Relaxed structures: MgNiAu6

In MgNiAu6, one Mg atom in 4 was replaced by Al or Ca. All runs used one cell of 32 atoms, in which the atoms and the lattice relaxed.

MgNiAu6 (P4/mmm), relaxed in r2SCAN (our DFT code):
{"group": "P4/mmm", "cell": {"a": 5.773, "c": 3.963}, "sites": [["Au", "2f", 0, 0.5, 0], ["Au", "4k", 0.2545, 0.2545, 0.5], ["Mg", "1a", 0, 0, 0], ["Ni", "1c", 0.5, 0.5, 0]]}

MgNiAu6 (P4/mmm), relaxed in PBEsol (our DFT code):
{"group": "P4/mmm", "cell": {"a": 5.72, "c": 3.942}, "sites": [["Au", "2f", 0, 0.5, 0], ["Au", "4k", 0.2546, 0.2546, 0.5], ["Mg", "1a", 0, 0, 0], ["Ni", "1c", 0.5, 0.5, 0]]}

MgNiAu6 (P4/mmm), relaxed in mBEEF (VASP):
{"group": "P4/mmm", "cell": {"a": 5.701, "c": 3.93}, "sites": [["Au", "2f", 0, 0.5, 0], ["Au", "4k", 0.254, 0.254, 0.5], ["Mg", "1a", 0, 0, 0], ["Ni", "1c", 0.5, 0.5, 0]]}

MgNiAu6 (P4/mmm), relaxed in HSE06 (our DFT code):
{"group": "P4/mmm", "cell": {"a": 5.776, "c": 3.973}, "sites": [["Au", "2f", 0, 0.5, 0], ["Au", "4k", 0.2545, 0.2545, 0.5], ["Mg", "1a", 0, 0, 0], ["Ni", "1c", 0.5, 0.5, 0]]}

Al substituting for Mg in MgNiAu6 (P4/mmm), 1 in 4, relaxed in r2SCAN (our DFT code):
{"group": "I4/mmm", "cell": {"a": 11.535, "c": 7.913}, "sites": [["Al", "2a", 0, 0, 0], ["Au", "8i", 0, 0.2516, 0], ["Au", "8j", 0, 0.2485, 0.5], ["Au", "16k", 0.1277, 0.3723, 0.25], ["Au", "16m", 0.1258, 0.1258, 0.2451], ["Mg", "2b", 0, 0, 0.5], ["Mg", "4c", 0, 0.5, 0], ["Ni", "8h", 0.245, 0.245, 0.5]]}

Al substituting for Mg in MgNiAu6 (P4/mmm), 1 in 4, relaxed in PBEsol (our DFT code):
{"group": "I4/mmm", "cell": {"a": 11.44, "c": 7.853}, "sites": [["Al", "2a", 0, 0, 0], ["Au", "8i", 0, 0.2509, 0], ["Au", "8j", 0, 0.2488, 0.5], ["Au", "16k", 0.1278, 0.3722, 0.25], ["Au", "16m", 0.1261, 0.1261, 0.2458], ["Mg", "2b", 0, 0, 0.5], ["Mg", "4c", 0, 0.5, 0], ["Ni", "8h", 0.2462, 0.2462, 0.5]]}

Al substituting for Mg in MgNiAu6 (P4/mmm), 1 in 4, relaxed in HSE06 (our DFT code):
{"group": "I4/mmm", "cell": {"a": 11.561, "c": 7.896}, "sites": [["Al", "2a", 0, 0, 0], ["Au", "8i", 0, 0.2512, 0], ["Au", "8j", 0, 0.2487, 0.5], ["Au", "16k", 0.1277, 0.3723, 0.25], ["Au", "16m", 0.1259, 0.1259, 0.2455], ["Mg", "2b", 0, 0, 0.5], ["Mg", "4c", 0, 0.5, 0], ["Ni", "8h", 0.246, 0.246, 0.5]]}

Ca substituting for Mg in MgNiAu6 (P4/mmm), 1 in 4, relaxed in r2SCAN (our DFT code):
{"group": "I4/mmm", "cell": {"a": 11.64, "c": 7.93}, "sites": [["Au", "8i", 0, 0.2524, 0], ["Au", "8j", 0, 0.2519, 0.5], ["Au", "16k", 0.1262, 0.3738, 0.25], ["Au", "16m", 0.1309, 0.1309, 0.2578], ["Ca", "2a", 0, 0, 0], ["Mg", "2b", 0, 0, 0.5], ["Mg", "4c", 0, 0.5, 0], ["Ni", "8h", 0.2432, 0.2432, 0]]}

Ca substituting for Mg in MgNiAu6 (P4/mmm), 1 in 4, relaxed in PBEsol (our DFT code):
{"group": "I4/mmm", "cell": {"a": 11.524, "c": 7.882}, "sites": [["Au", "8i", 0, 0.2522, 0], ["Au", "8j", 0, 0.2516, 0.5], ["Au", "16k", 0.1265, 0.3735, 0.25], ["Au", "16m", 0.1304, 0.1304, 0.2565], ["Ca", "2a", 0, 0, 0], ["Mg", "2b", 0, 0, 0.5], ["Mg", "4c", 0, 0.5, 0], ["Ni", "8h", 0.2449, 0.2449, 0]]}

Ca substituting for Mg in MgNiAu6 (P4/mmm), 1 in 4, relaxed in mBEEF (VASP):
{"group": "I4/mmm", "cell": {"a": 11.515, "c": 7.865}, "sites": [["Au", "8i", 0, 0.2537, 0], ["Au", "8j", 0, 0.2517, 0.5], ["Au", "16k", 0.1258, 0.3742, 0.25], ["Au", "16m", 0.1314, 0.1314, 0.2586], ["Ca", "2a", 0, 0, 0], ["Mg", "2b", 0, 0, 0.5], ["Mg", "4c", 0, 0.5, 0], ["Ni", "8h", 0.2437, 0.2437, 0]]}

Ca substituting for Mg in MgNiAu6 (P4/mmm), 1 in 4, relaxed in HSE06 (our DFT code):
{"group": "I4/mmm", "cell": {"a": 11.649, "c": 7.948}, "sites": [["Au", "8i", 0, 0.2526, 0], ["Au", "8j", 0, 0.2519, 0.5], ["Au", "16k", 0.1264, 0.3736, 0.25], ["Au", "16m", 0.1307, 0.1307, 0.2576], ["Ca", "2a", 0, 0, 0], ["Mg", "2b", 0, 0, 0.5], ["Mg", "4c", 0, 0.5, 0], ["Ni", "8h", 0.2442, 0.2442, 0]]}
